Relaxed structures: Ba2TiSnO6

A uniaxial stress strained Ba2TiSnO6 along [001]. Positive strain is tensile. The atoms and the rest of the lattice relaxed, so that the only stress is the imposed one.

Ba2TiSnO6 (P4/mmm), +1% uniaxial strain along [001], relaxed in PBE (Quantum ESPRESSO):
{"group": "P4/mmm", "cell": {"a": 5.779, "c": 4.161}, "sites": [["Ba", "2e", 0, 0.5, 0.5], ["O", "1b", 0, 0, 0.5], ["O", "1d", 0.5, 0.5, 0.5], ["O", "4j", 0.243, 0.243, 0], ["Sn", "1c", 0.5, 0.5, 0], ["Ti", "1a", 0, 0, 0]]}

Ba2TiSnO6 (P4/mmm), +2% uniaxial strain along [001], relaxed in PBE (Quantum ESPRESSO):
{"group": "P4/mmm", "cell": {"a": 5.765, "c": 4.202}, "sites": [["Ba", "2e", 0, 0.5, 0.5], ["O", "1b", 0, 0, 0.5], ["O", "1d", 0.5, 0.5, 0.5], ["O", "4j", 0.243, 0.243, 0], ["Sn", "1c", 0.5, 0.5, 0], ["Ti", "1a", 0, 0, 0]]}

Ba2TiSnO6 (P4/mmm), +3% uniaxial strain along [001], relaxed in PBE (Quantum ESPRESSO):
{"group": "P4/mmm", "cell": {"a": 5.752, "c": 4.243}, "sites": [["Ba", "2e", 0, 0.5, 0.5], ["O", "1b", 0, 0, 0.5], ["O", "1d", 0.5, 0.5, 0.5], ["O", "4j", 0.2429, 0.2429, 0], ["Sn", "1c", 0.5, 0.5, 0], ["Ti", "1a", 0, 0, 0]]}

Ba2TiSnO6 (P4/mmm), +3% uniaxial strain along [001], other dimensions held, relaxed in PBE (Quantum ESPRESSO):
{"group": "P4/mmm", "cell": {"a": 5.794, "c": 4.243}, "sites": [["Ba", "2e", 0, 0.5, 0.5], ["O", "1b", 0, 0, 0.5], ["O", "1d", 0.5, 0.5, 0.5], ["O", "4j", 0.2429, 0.2429, 0], ["Sn", "1c", 0.5, 0.5, 0], ["Ti", "1a", 0, 0, 0]]}
